Tetragonal Ni3Sb from first principles

The starting structure is a calculated one from the Open Quantum Materials Database.

Method
The geometry is from r2SCAN (our DFT code, 500 eV cutoff) under symmetry constraints. Values from the hybrid HSE06 (our DFT code) follow a separate relaxation.

Computing times, on virtual CPUs of a shared AMD EPYC server
Method | k-points | One run
r2SCAN (our DFT code) | 14×14×14 | 46 s on 1 CPU
r2SCAN+rVV10 (our DFT code) | 14×14×14 | 32 s on 1 CPU
MS-PBEl (VASP) | 14×14×14 | not given
HSE06 (our DFT code) | 11×11×11 | 29 s on 8 CPUs
PBEsol+DMFT (w2dynamics) | 16×16×16 | not given
One run is the wall time to compute the 4-atom cell from scratch, at fixed geometry with those k-points, plus any analysis of its bands, orbitals and charges, which differs between methods. DMFT's k-points and times are for primitive cells, which can have fewer atoms, and one run covers its bands and all the iterations of its loop.

The properties listed below are for a state with no moment on Ni. The plasma energy is the unscreened one, from the bands' slopes on the Fermi surface, which was sampled on a fine grid of its own, and not on the k-mesh. It is not the plasmon's energy, which is shifted by transitions between bands. Among metals that have been measured, Drude fits to optical data mostly come within 10% of such values for simple and noble metals. They are up to about 40% lower for transition metals and their compounds, and lower still for strongly correlated ones. The mean over directions is a root mean square. The resistivity is only the part that phonons cause in a perfect, ordered crystal, by the Boltzmann equation with harmonic phonons and no thermal expansion. In tests, half of 74 compounds measured 1.1 to 2 times r2SCAN's value, or 1.2 to 2.1 times PBEsol's, in part from their defects. A quarter measured more, carbides often several times as much, and a few about a third less than was computed. The mean over directions is the inverse of the mean conductivity, and is near a polycrystal's value. HSE06 tends to make a metal's bands too wide and its moments too large, so a GGA is often nearer to measurement.

Structure
data_Ni3Sb
_symmetry_space_group_name_H-M 'I4/mmm'
_symmetry_Int_Tables_number 139
_cell_length_a 3.732
_cell_length_b 3.732
_cell_length_c 7.215
_cell_angle_alpha 90
_cell_angle_beta 90
_cell_angle_gamma 90
loop_
_atom_site_label
_atom_site_fract_x
_atom_site_fract_y
_atom_site_fract_z
Ni1 0 0 0
Ni2 0 0.5 0.25
Sb1 0 0 0.5

Properties
Formation energy (eV/atom): r2SCAN gives −0.084, HSE06 gives −0.172
Volume per atom (Å³): r2SCAN gives 12.56, HSE06 gives 12.48
Resistivity from phonons at 300 K (mean over directions), in μΩ cm: r2SCAN gives 13.5
Drude plasma energy (mean over directions), in eV: r2SCAN gives 5.37

It has no band gap in r2SCAN, and the states at the Fermi level are mainly Ni d. It has none in HSE06 either. Dynamical mean-field theory (PBEsol+DMFT in w2dynamics; U = 8.5 eV and J = 0.93 eV on Ni d; a static U of 2 eV on Sb p) describes the paramagnet at 600 K. Such results depend on U and J, and some true Mott insulators stay metals. The paramagnet is a Fermi liquid. It has a mass enhancement of 1.5 and no large unscreened d moment.

Stability
At 0 K, r2SCAN finds no imaginary vibration in a supercell of 500 atoms.